Relaxed structures: NbW3Se5Te3

One point defect at a time was put into NbW3Se5Te3: Se vacancy (site 1 of 5); W interstitial; Li interstitial. The perfect cell has 36 atoms. Its lattice was held, and the atoms relaxed.

NbW3Se5Te3 (P3m1), relaxed in r2SCAN+rVV10:
{"group": "P3m1", "cell": {"a": 3.395, "c": 27.37}, "sites": [["Nb", "1b", "1/3", "2/3", 0.1228], ["Se", "1b", "1/3", "2/3", 0.3187], ["Se", "1b", "1/3", "2/3", 0.8071], ["Se", "1b", "1/3", "2/3", 0.9264], ["Se", "1c", "2/3", "1/3", 0.5699], ["Se", "1c", "2/3", "1/3", 0.6892], ["Te", "1b", "1/3", "2/3", 0.4461], ["Te", "1c", "2/3", "1/3", 0.0511], ["Te", "1c", "2/3", "1/3", 0.1946], ["W", "1b", "1/3", "2/3", 0.6295], ["W", "1c", "2/3", "1/3", 0.3779], ["W", "1c", "2/3", "1/3", 0.8667]]}

NbW3Se5Te3 (P3m1), relaxed in rVV10:
{"group": "P3m1", "cell": {"a": 3.447, "c": 27.443}, "sites": [["Nb", "1c", "2/3", "1/3", 0.8772], ["Se", "1b", "1/3", "2/3", 0.3097], ["Se", "1b", "1/3", "2/3", 0.4309], ["Se", "1c", "2/3", "1/3", 0.0727], ["Se", "1c", "2/3", "1/3", 0.194], ["Se", "1c", "2/3", "1/3", 0.6823], ["Te", "1b", "1/3", "2/3", 0.8044], ["Te", "1b", "1/3", "2/3", 0.95], ["Te", "1c", "2/3", "1/3", 0.5529], ["W", "1b", "1/3", "2/3", 0.1334], ["W", "1b", "1/3", "2/3", 0.6221], ["W", "1c", "2/3", "1/3", 0.3703]]}

A neutral Se vacancy (site 1 of 5) in NbW3Se5Te3 (P3m1), 36-atom cell, relaxed in r2SCAN+rVV10:
{"group": "P31m", "cell": {"a": 5.88, "c": 27.37}, "sites": [["Nb", "1a", 0, 0, 0.1231], ["Nb", "2b", "1/3", "2/3", 0.1238], ["Se", "1a", 0, 0, 0.8074], ["Se", "1a", 0, 0, 0.9268], ["Se", "2b", "1/3", "2/3", 0.319], ["Se", "2b", "1/3", "2/3", 0.8074], ["Se", "2b", "1/3", "2/3", 0.9268], ["Se", "3c", 0, 0.3332, 0.6891], ["Se", "3c", 0, 0.3336, 0.5697], ["Te", "1a", 0, 0, 0.4483], ["Te", "2b", "1/3", "2/3", 0.4425], ["Te", "3c", 0, 0.3324, 0.1954], ["Te", "3c", 0, 0.3338, 0.0518], ["W", "1a", 0, 0, 0.6293], ["W", "2b", "1/3", "2/3", 0.6294], ["W", "3c", 0, 0.3101, 0.3768], ["W", "3c", 0, 0.3333, 0.867]]}

A neutral Se vacancy (site 1 of 5) in NbW3Se5Te3 (P3m1), 36-atom cell, relaxed in rVV10:
{"group": "P31m", "cell": {"a": 5.971, "c": 27.443}, "sites": [["Nb", "1a", 0, 0, 0.1231], ["Nb", "2b", "1/3", "2/3", 0.1238], ["Se", "1a", 0, 0, 0.8063], ["Se", "1a", 0, 0, 0.9276], ["Se", "2b", "1/3", "2/3", 0.318], ["Se", "2b", "1/3", "2/3", 0.8063], ["Se", "2b", "1/3", "2/3", 0.9276], ["Se", "3c", 0, 0.3332, 0.6901], ["Se", "3c", 0, 0.3338, 0.5689], ["Te", "1a", 0, 0, 0.4502], ["Te", "2b", "1/3", "2/3", 0.4429], ["Te", "3c", 0, 0.3324, 0.1965], ["Te", "3c", 0, 0.3338, 0.0508], ["W", "1a", 0, 0, 0.6294], ["W", "2b", "1/3", "2/3", 0.6295], ["W", "3c", 0, 0.3065, 0.3766], ["W", "3c", 0, 0.3333, 0.8669]]}

A neutral W interstitial in NbW3Se5Te3 (P3m1), 36-atom cell, relaxed in r2SCAN+rVV10:
37
Lattice="0 5.8799 0 -5.0921 -2.9399 0 0 0 27.3696" pbc="T T T"
Te -2.03 0.653 0.694
Te -3.815 3.469 1.372
Te -0.325 3.487 1.364
Nb -2.057 -0.699 3.017
W -2.09 2.152 3.067
Nb -4.618 -1.297 3.705
Nb -4.499 1.687 3.677
Te -1.245 3.338 5.342
Te -2.787 0.377 5.377
Te -4.584 -2.591 6.075
Se -4.76 -0.802 8.948
Se -3.05 2.109 8.948
Se -1.373 5.053 8.934
W -4.765 1.147 10.56
W -1.359 1.13 10.556
W -3.062 4.078 10.553
Te -4.759 -0.82 12.417
Te -3.06 2.119 12.415
Te -1.37 5.056 12.423
Se -4.803 1.101 15.596
Se -1.408 1.101 15.596
Se -3.105 4.042 15.596
W -4.804 -0.86 17.224
W -3.106 2.08 17.224
W -1.409 5.02 17.224
Se -4.805 1.1 18.852
Se -1.41 1.099 18.852
Se -3.107 4.039 18.853
Se -4.865 -0.91 21.876
Se -3.158 2.029 21.878
Se -1.461 4.975 21.881
W -4.856 1.043 23.503
W -1.463 1.052 23.516
W -3.169 3.995 23.497
Se -4.856 -0.911 25.148
Se -3.172 2.045 25.127
Se -1.464 4.952 25.127

A neutral W interstitial in NbW3Se5Te3 (P3m1), 36-atom cell, relaxed in rVV10:
37
Lattice="0 5.9707 0 -5.1708 -2.9853 0 0 0 27.4428" pbc="T T T"
Te -2.077 0.653 0.679
Te -3.879 3.525 1.347
Te -0.347 3.542 1.33
Nb -2.098 -0.717 3.035
W -2.13 2.187 3.083
Nb -4.703 -1.327 3.711
Nb -4.582 1.696 3.678
Te -2.85 0.376 5.422
Te -1.268 3.381 5.392
Te -4.668 -2.643 6.107
Se -4.832 -0.81 8.938
Se -3.093 2.142 8.939
Se -1.395 5.131 8.926
W -1.378 1.149 10.576
W -4.836 1.168 10.579
W -3.11 4.141 10.574
Te -4.832 -0.83 12.467
Te -3.105 2.152 12.468
Te -1.39 5.136 12.473
Se -4.874 1.121 15.616
Se -1.427 1.122 15.616
Se -3.151 4.107 15.616
W -4.875 -0.87 17.272
W -3.152 2.116 17.272
W -1.428 5.101 17.272
Se -4.876 1.12 18.928
Se -1.429 1.119 18.928
Se -3.152 4.105 18.929
Se -4.932 -0.922 21.915
Se -3.197 2.063 21.918
Se -1.474 5.054 21.921
W -4.921 1.06 23.571
W -1.476 1.071 23.584
W -3.21 4.06 23.564
Se -4.922 -0.923 25.247
Se -3.213 2.081 25.223
Se -1.477 5.029 25.223

A neutral Li interstitial in NbW3Se5Te3 (P3m1), 36-atom cell, relaxed in r2SCAN+rVV10:
{"group": "P31m", "cell": {"a": 5.88, "c": 27.37}, "sites": [["Li", "1a", 0, 0, 0.9885], ["Nb", "3c", 0, 0.3197, 0.1278], ["Se", "3c", 0, 0.3332, 0.3199], ["Se", "3c", 0, 0.3333, 0.8027], ["Se", "3c", 0, 0.3346, 0.9216], ["Se", "3c", 0, "2/3", 0.5684], ["Se", "3c", 0, 0.6667, 0.6875], ["Te", "3c", 0, 0.3333, 0.4472], ["Te", "3c", 0, 0.6607, 0.0567], ["Te", "3c", 0, 0.6631, 0.1992], ["W", "3c", 0, 0.3333, 0.6279], ["W", "3c", 0, 0.6667, 0.3791], ["W", "3c", 0, 0.6669, 0.8621]]}
